Pt2NiPdSi2 (P-4m2)

This crystal was modelled from PtPdSi (I-4m2; itself made from Pt2Si by substitution) by making a 1 + 1 superlattice of Pd and Ni (001) planes.

GPAW relaxed the cell in PBEsol, with GPAW's PBE PAW data sets, plane waves to 600 eV, Gaussian smearing of 0.1 eV. A copy was also relaxed with the machine-learned potential MACE-MPA-0 and LDA (VASP).

Computing times, on virtual CPUs of a shared Intel Xeon server
Method | k-points | One run
PBEsol (GPAW) | 10×10×7 | 1.8 min on 4 CPUs
LDA (VASP) | 10×10×7 | not given
rSCAN (VASP) | 10×10×7 | not given
MACE-MPA-0 | n/a | under 1 s on 1 CPU
One run is the wall time to compute the 6-atom cell from scratch, at fixed geometry with those k-points, plus any analysis of its bands, orbitals and charges, which differs between methods.

The properties listed below are for a state with no moment on Ni. The density of states is a broadened average over interpolated bands, and can be 20% or more from the value at the Fermi level itself.

The crystal is tetragonal (P-4m2). Its primitive cell in POSCAR format:
Pt2NiPdSi2
1.0
0 -3.9213 0
-3.9213 0 0
0 0 -5.6809
Si Ni Pd Pt
2 1 1 2
Direct
0 0 0.9895
0.5 0.5 0.5105
0.5 0 0.75
0 0.5 0.25
0 0.5 0.75
0.5 0 0.25

Formation energy (eV/atom): PBEsol gives −0.644, MACE-MPA-0 gives −0.637, LDA gives −0.670
Volume per atom (Å³): PBEsol gives 14.56, MACE-MPA-0 gives 14.92, LDA gives 14.25
Bulk modulus (GPa): MACE-MPA-0 gives 171
Density of states within 0.4 eV of E_F (states/eV per atom): PBEsol gives 0.42, LDA gives 0.41

It has no band gap in PBEsol.

At 0 K, MACE-MPA-0 finds no imaginary vibration in a supercell of 48 atoms.